Relaxed structures: BaMg2Si2

In BaMg2Si2, one Mg atom in 10 was replaced by Li or Al. All runs used one cell of 25 atoms, in which the atoms and the lattice relaxed.

BaMg2Si2 (I4/mmm), relaxed in HISS:
{"group": "I4/mmm", "cell": {"a": 4.637, "c": 10.981}, "sites": [["Ba", "2a", 0, 0, 0], ["Mg", "4d", 0, 0.5, 0.25], ["Si", "4e", 0, 0, 0.3884]]}

Li substituting for Mg in BaMg2Si2 (I4/mmm), 1 in 10, relaxed in r2SCAN:
{"group": "I-4", "cell": {"a": 10.39, "c": 11.013}, "sites": [["Ba", "2a", 0, 0, 0], ["Ba", "8g", 0.0985, 0.6969, 0.5024], ["Li", "2d", 0, 0.5, 0.75], ["Mg", "2c", 0, 0.5, 0.25], ["Mg", "8g", 0.0989, 0.2, 0.2488], ["Mg", "8g", 0.0996, 0.2027, 0.7491], ["Si", "4e", 0, 0, 0.3885], ["Si", "8g", 0.1009, 0.702, 0.8892], ["Si", "8g", 0.1021, 0.7003, 0.1119]]}

Li substituting for Mg in BaMg2Si2 (I4/mmm), 1 in 10, relaxed in PBEsol:
{"group": "I-4", "cell": {"a": 10.279, "c": 10.926}, "sites": [["Ba", "2a", 0, 0, 0], ["Ba", "8g", 0.0988, 0.6976, 0.5017], ["Li", "2d", 0, 0.5, 0.75], ["Mg", "2c", 0, 0.5, 0.25], ["Mg", "8g", 0.0993, 0.1998, 0.2488], ["Mg", "8g", 0.0994, 0.2028, 0.7493], ["Si", "4e", 0, 0, 0.389], ["Si", "8g", 0.0998, 0.7002, 0.8895], ["Si", "8g", 0.1018, 0.7005, 0.1112]]}

Li substituting for Mg in BaMg2Si2 (I4/mmm), 1 in 10, relaxed in r2SCAN+SOC:
{"group": "I-4", "cell": {"a": 10.397, "c": 10.985}, "sites": [["Ba", "2a", 0, 0, 0], ["Ba", "8g", 0.0985, 0.6969, 0.5036], ["Li", "2d", 0, 0.5, 0.75], ["Mg", "2c", 0, 0.5, 0.25], ["Mg", "8g", 0.0986, 0.2004, 0.2489], ["Mg", "8g", 0.0999, 0.2021, 0.7491], ["Si", "4e", 0, 0, 0.3884], ["Si", "8g", 0.1009, 0.7022, 0.8884], ["Si", "8g", 0.102, 0.7001, 0.1116]]}

Li substituting for Mg in BaMg2Si2 (I4/mmm), 1 in 10, relaxed in HSE06:
{"group": "I-4", "cell": {"a": 10.366, "c": 10.988}, "sites": [["Ba", "2a", 0, 0, 0], ["Ba", "8g", 0.0986, 0.697, 0.5027], ["Li", "2d", 0, 0.5, 0.75], ["Mg", "2c", 0, 0.5, 0.25], ["Mg", "8g", 0.0987, 0.2001, 0.2488], ["Mg", "8g", 0.0996, 0.2027, 0.7491], ["Si", "4e", 0, 0, 0.3889], ["Si", "8g", 0.1007, 0.7018, 0.8891], ["Si", "8g", 0.1021, 0.7002, 0.1113]]}

Al substituting for Mg in BaMg2Si2 (I4/mmm), 1 in 10, relaxed in r2SCAN:
{"group": "I-4", "cell": {"a": 10.354, "c": 10.98}, "sites": [["Al", "2d", 0, 0.5, 0.75], ["Ba", "2a", 0, 0, 0], ["Ba", "8g", 0.1006, 0.7009, 0.5009], ["Mg", "2c", 0, 0.5, 0.25], ["Mg", "8g", 0.1003, 0.1988, 0.7508], ["Mg", "8g", 0.1015, 0.2011, 0.2517], ["Si", "4e", 0, 0, 0.3875], ["Si", "8g", 0.0968, 0.6927, 0.8825], ["Si", "8g", 0.0969, 0.7001, 0.1097]]}

Al substituting for Mg in BaMg2Si2 (I4/mmm), 1 in 10, relaxed in PBEsol:
{"group": "I-4", "cell": {"a": 10.245, "c": 10.913}, "sites": [["Al", "2d", 0, 0.5, 0.75], ["Ba", "2a", 0, 0, 0], ["Ba", "8g", 0.1005, 0.7007, 0.5007], ["Mg", "2c", 0, 0.5, 0.25], ["Mg", "8g", 0.1003, 0.1988, 0.7508], ["Mg", "8g", 0.1018, 0.201, 0.2514], ["Si", "4e", 0, 0, 0.3884], ["Si", "8g", 0.0968, 0.6925, 0.8837], ["Si", "8g", 0.097, 0.7003, 0.1089]]}

Al substituting for Mg in BaMg2Si2 (I4/mmm), 1 in 10, relaxed in r2SCAN+SOC:
{"group": "I-4", "cell": {"a": 10.353, "c": 10.975}, "sites": [["Al", "2d", 0, 0.5, 0.75], ["Ba", "2a", 0, 0, 0], ["Ba", "8g", 0.1006, 0.701, 0.501], ["Mg", "2c", 0, 0.5, 0.25], ["Mg", "8g", 0.1003, 0.1988, 0.7508], ["Mg", "8g", 0.1016, 0.2011, 0.2517], ["Si", "4e", 0, 0, 0.3874], ["Si", "8g", 0.0968, 0.6927, 0.8824], ["Si", "8g", 0.0969, 0.7, 0.1097]]}

Al substituting for Mg in BaMg2Si2 (I4/mmm), 1 in 10, relaxed in HSE06:
{"group": "I-4", "cell": {"a": 10.343, "c": 10.922}, "sites": [["Al", "2d", 0, 0.5, 0.75], ["Ba", "2a", 0, 0, 0], ["Ba", "8g", 0.1005, 0.701, 0.5013], ["Mg", "2c", 0, 0.5, 0.25], ["Mg", "8g", 0.1005, 0.1982, 0.751], ["Mg", "8g", 0.1017, 0.2012, 0.2516], ["Si", "4e", 0, 0, 0.3877], ["Si", "8g", 0.0967, 0.6999, 0.1089], ["Si", "8g", 0.0967, 0.6924, 0.8824]]}

Al substituting for Mg in BaMg2Si2 (I4/mmm), 1 in 10, relaxed in HISS:
{"group": "I-4", "cell": {"a": 10.335, "c": 10.879}, "sites": [["Al", "2d", 0, 0.5, 0.75], ["Ba", "2a", 0, 0, 0], ["Ba", "8g", 0.1005, 0.7012, 0.5014], ["Mg", "2c", 0, 0.5, 0.25], ["Mg", "8g", 0.1005, 0.1981, 0.7511], ["Mg", "8g", 0.1016, 0.2012, 0.2516], ["Si", "4e", 0, 0, 0.3878], ["Si", "8g", 0.0966, 0.6996, 0.1085], ["Si", "8g", 0.0966, 0.6923, 0.8825]]}
